Relaxed structures: WMo3S4Se4

The amount of As in WMo3S4Se4 was varied, by putting it in place of one S atom (next to 2 Mo and 1 W) in cells of 48, 24 and 12 atoms. In each cell the atoms and the lattice relaxed.

As substituting for S (next to 2 Mo and 1 W) in WMo3S4Se4 (Imm2), 6.25% As, relaxed in r2SCAN+rVV10:
48
Lattice="6.4993 -0.0051 -5.6214 6.4991 0.0044 5.6211 -1.6242 -12.7726 -2.8256" pbc="T T T"
Mo 4.878 -12.772 -6.662
S 4.875 -7.886 -6.52
Se 1.617 -11.111 -4.752
Se 4.883 -11.111 -4.752
Se 8.129 -11.114 -4.743
S 4.874 -1.542 -4.719
Mo 4.875 -6.382 -4.646
Mo 8.125 -6.38 -4.646
Se 3.249 -8.079 -3.706
Se 6.501 -8.078 -3.707
Se 9.75 -8.077 -3.706
S 3.25 -4.873 -3.711
S 6.5 -4.872 -3.712
S 3.25 -11.27 -1.936
S 0.001 -11.23 -1.942
S 6.499 -11.231 -1.942
S 9.749 -11.229 -1.934
Se 3.244 -1.665 -1.929
Se 6.504 -1.665 -1.93
Se 9.752 -1.668 -1.916
Mo 0 -6.371 -1.836
Mo 3.25 -6.373 -1.836
Mo 6.5 -6.373 -1.836
Mo 9.75 -6.371 -1.836
Mo 8.121 -12.767 -1.041
W 4.874 -0.012 -0.958
S 1.625 -7.882 -0.898
S 4.875 -7.883 -0.899
S 8.125 -7.882 -0.899
Se 1.626 -4.676 -0.898
Se 4.875 -4.677 -0.899
Se 8.124 -4.676 -0.898
Se 11.374 -4.676 -0.897
W 1.62 -0.003 -0.941
W 8.128 -0.003 -0.941
W 11.373 -0.007 -0.93
Se 4.87 -11.109 0.879
As 4.874 -1.728 0.9
S 1.622 -1.54 0.892
S 8.126 -1.541 0.892
Mo 4.875 -6.375 0.974
Mo 8.124 -6.376 0.975
Mo 3.24 -0.008 1.797
Mo 6.508 -0.008 1.797
Se 6.499 -8.073 1.915
S 3.252 -4.866 1.909
S 6.498 -4.867 1.909
Se 6.496 -1.664 3.705

As substituting for S (next to 2 Mo and 1 W) in WMo3S4Se4 (Imm2), 6.25% As, relaxed in rVV10:
48
Lattice="6.5922 -0.0063 -5.7009 6.5921 0.0066 5.7008 -1.6484 -12.815 -2.8695" pbc="T T T"
Mo 4.947 -12.806 -6.772
S 4.944 -7.933 -6.605
Se 1.64 -11.115 -4.835
Se 4.951 -11.115 -4.835
Se 8.244 -11.118 -4.825
S 4.944 -1.557 -4.793
Mo 4.944 -6.41 -4.704
Mo 8.24 -6.409 -4.705
W -0.004 -12.809 -3.828
W 6.595 -12.809 -3.828
W 9.888 -12.812 -3.818
Se 3.295 -8.139 -3.75
Se 6.593 -8.138 -3.752
Se 9.888 -8.137 -3.751
S 3.296 -4.884 -3.757
S 6.592 -4.884 -3.757
S 3.296 -11.284 -1.975
S 0 -11.241 -1.981
S 6.591 -11.241 -1.981
S 9.888 -11.24 -1.974
Se 3.291 -1.686 -1.967
Se 6.597 -1.686 -1.967
Se 9.891 -1.689 -1.954
Mo -0.001 -6.401 -1.855
Mo 3.295 -6.403 -1.856
Mo 6.593 -6.403 -1.856
Mo 9.889 -6.4 -1.855
Mo 8.237 -12.799 -1.072
W 4.944 -0.004 -0.975
S 1.647 -7.927 -0.904
S 4.944 -7.928 -0.905
S 8.241 -7.927 -0.904
Se 1.648 -4.672 -0.905
Se 4.944 -4.675 -0.906
Se 8.24 -4.673 -0.904
Se 11.536 -4.672 -0.902
Se 4.939 -11.112 0.875
As 4.944 -1.762 0.908
S 1.646 -1.555 0.898
S 8.243 -1.555 0.898
Mo 4.944 -6.404 0.994
Mo 8.24 -6.404 0.996
Mo 3.286 0.002 1.81
Mo 6.602 0.002 1.81
Se 6.591 -8.131 1.95
S 3.298 -4.877 1.942
S 6.59 -4.877 1.942
Se 6.59 -1.683 3.747

As substituting for S (next to 2 Mo and 1 W) in WMo3S4Se4 (Imm2), 12.5% As, spin-polarized, relaxed in r2SCAN+rVV10:
24
Lattice="3.2541 -0.0043 -5.6301 3.2541 0.0042 5.6301 -1.6271 -12.7562 -2.8331" pbc="T T T"
Mo 1.618 -12.756 -6.673
Se 1.636 -11.093 -4.752
Mo 1.627 -6.369 -4.659
W 0 -12.752 -3.766
Se 3.254 -8.066 -3.719
S 3.256 -4.863 -3.725
S 3.254 -11.201 -1.951
S 0 -11.233 -1.933
Se 3.253 -1.652 -1.921
Mo 0 -6.362 -1.846
Mo 3.254 -6.362 -1.846
Mo 1.636 -12.751 -1.043
S 1.627 -7.87 -0.908
S 4.881 -7.869 -0.906
Se 1.627 -4.669 -0.906
Se 4.881 -4.667 -0.906
W 4.881 -0.002 -0.927
Se 1.618 -11.089 0.878
As 1.627 -1.726 0.911
S 4.881 -1.54 0.902
Mo 1.627 -6.366 0.969
Se 3.254 -8.063 1.911
S 3.252 -4.859 1.906
Se 3.255 -1.648 3.71

As substituting for S (next to 2 Mo and 1 W) in WMo3S4Se4 (Imm2), 12.5% As, spin-polarized, relaxed in rVV10:
24
Lattice="3.3005 -0.0102 -5.7099 3.3004 0.01 5.7099 -1.6501 -12.8146 -2.8864" pbc="T T T"
Mo 1.641 -12.811 -6.791
Se 1.659 -11.116 -4.845
Mo 1.65 -6.406 -4.724
W 0 -12.805 -3.838
W 3.301 -12.811 -3.832
Se 3.301 -8.134 -3.768
S 3.302 -4.882 -3.778
S 0 -11.264 -1.982
S 3.301 -11.229 -2
Se 3.3 -1.678 -1.955
Mo -0.001 -6.398 -1.871
Mo 3.301 -6.397 -1.871
Mo 1.66 -12.801 -1.081
S 1.65 -7.922 -0.918
S 4.95 -7.921 -0.915
Se 1.65 -4.672 -0.92
Se 4.951 -4.669 -0.919
Se 1.642 -11.106 0.865
As 1.65 -1.757 0.921
S 4.951 -1.553 0.908
Mo 1.65 -6.398 0.984
Se 3.3 -8.125 1.942
S 3.299 -4.873 1.933
Se 3.301 -1.668 3.754

As substituting for S (next to 2 Mo and 1 W) in WMo3S4Se4 (Imm2), 25% As, relaxed in r2SCAN+rVV10:
12
Lattice="3.258 0 0 0 -0.0148 -5.6331 -1.629 12.787 2.8633" pbc="T T T"
S 1.629 1.559 -4.72
Mo 0 0.006 -3.857
S 0 4.895 -3.713
Se 0 8.096 -3.719
Se 0 1.653 -1.906
Mo 0 6.403 -1.838
As 0 11.011 -1.837
W 1.629 0.018 -0.857
Se 1.629 4.708 -0.895
S 1.629 7.907 -0.905
Mo 1.629 6.415 0.977
Se 1.629 11.168 0.971

As substituting for S (next to 2 Mo and 1 W) in WMo3S4Se4 (Imm2), 25% As, relaxed in rVV10:
12
Lattice="3.3044 0 0 0 -0.0238 -5.7131 -1.6522 12.8578 2.9244" pbc="T T T"
S 1.652 1.588 -4.787
Mo 0 0.017 -3.912
S 0 4.891 -3.754
Se 0 8.143 -3.765
Se 0 1.698 -1.937
Mo 0 6.419 -1.855
As 0 11.047 -1.84
W 1.652 0.033 -0.867
Se 1.652 4.694 -0.895
S 1.652 7.942 -0.909
Mo 1.652 6.436 1.001
Se 1.652 11.223 1.006
